Crystal record: CdNi2Br6 (C2/m)

The starting structure is that of NiBr2 (R-3m), with 1/3 of the Ni replaced by Cd in one ordered arrangement.

Method
rev-vdW-DF2: plane-wave DFT (VASP), gave the structure

Computing times, on virtual CPUs of a shared server
Method | k-points | One run
rev-vdW-DF2 (VASP) | 7×4×7 | 3.9 min on 12 CPUs
One run is the wall time to compute the 9-atom cell from scratch, at fixed geometry with those k-points, plus any analysis of its bands, orbitals and charges, which differs between methods.

The formation energy's elemental references include the Br2 molecule. In rev-vdW-DF2, the conduction edge lies off the points of symmetry and was only roughly located, which at times puts the electron mass 10% or more off. In rev-vdW-DF2, the valence edge lies off the points of symmetry and was only roughly located, which at times puts the hole mass 10% or more off. The spins were started parallel, and another order may lie lower.

Structure
The crystal is monoclinic (C2/m). Its primitive cell in JSON:
{"lattice_angstrom": [[0.0, 3.7495, 0.0], [-1.9918, 0.0, 7.469], [8.0387, -1.8747, 0.3079]], "species": ["Ni", "Ni", "Br", "Br", "Br", "Br", "Br", "Br", "Cd"], "fractional": [[0.8303, 0.6593, 0.6605], [0.1697, 0.3407, 0.3395], [0.6765, 0.1173, 0.3529], [0.3235, 0.8827, 0.6471], [0.33, 0.4346, 0.66], [0.0066, 0.2649, 0.0131], [0.9934, 0.7351, 0.9869], [0.67, 0.5654, 0.34], [0.5, 0.0, 0.0]]}

Cd has 6 Br at 2.76 to 2.78 Å; Ni has 6 Br at 2.52 to 2.57 Å.

Properties
Property | rev-vdW-DF2
Band gap (eV) | 0.69
Formation energy (eV/atom) | −0.746
Spin moment per atom (μB) | 0.44
Volume per atom (Å³) | 25.27
Harmonic-mean electron mass (m_e) | 1.822
Harmonic-mean hole mass (m_e) | 1.34

In rev-vdW-DF2 the valence edge is mainly Br p and Ni d; the conduction edge is mainly Ni d.